Relaxed structures: CdZnO2

Biaxial strain was applied to CdZnO2 in the (0001) plane. Positive strain is tensile. Indices refer to the conventional cell of the ordered crystal (P3m1). The atoms and the rest of the lattice relaxed, so that the only stress is the imposed one.

CdZnO2 (P3m1), -0.75% biaxial strain in the (0001) plane, relaxed in PBEsol (VASP):
{"group": "P3m1", "cell": {"a": 3.354, "c": 5.678}, "sites": [["Cd", "1c", "2/3", "1/3", 0.0131], ["O", "1a", 0, 0, 0.8447], ["O", "1c", "2/3", "1/3", 0.3991], ["Zn", "1a", 0, 0, 0.5037]]}

CdZnO2 (P3m1), -1.5% biaxial strain in the (0001) plane, relaxed in PBEsol (VASP):
{"group": "P3m1", "cell": {"a": 3.329, "c": 5.718}, "sites": [["Cd", "1c", "2/3", "1/3", 0.0151], ["O", "1a", 0, 0, 0.843], ["O", "1c", "2/3", "1/3", 0.3975], ["Zn", "1a", 0, 0, 0.5051]]}

CdZnO2 (P3m1), -2.25% biaxial strain in the (0001) plane, relaxed in PBEsol (VASP):
{"group": "P3m1", "cell": {"a": 3.303, "c": 5.756}, "sites": [["Cd", "1c", "2/3", "1/3", 0.017], ["O", "1a", 0, 0, 0.8413], ["O", "1c", "2/3", "1/3", 0.3958], ["Zn", "1a", 0, 0, 0.5064]]}

CdZnO2 (P3m1), -2.25% biaxial strain in the (0001) plane, other dimensions held, relaxed in PBEsol (VASP):
{"group": "P3m1", "cell": {"a": 3.303, "c": 5.637}, "sites": [["Cd", "1c", "2/3", "1/3", 0.0155], ["O", "1a", 0, 0, 0.8428], ["O", "1c", "2/3", "1/3", 0.399], ["Zn", "1a", 0, 0, 0.5033]]}
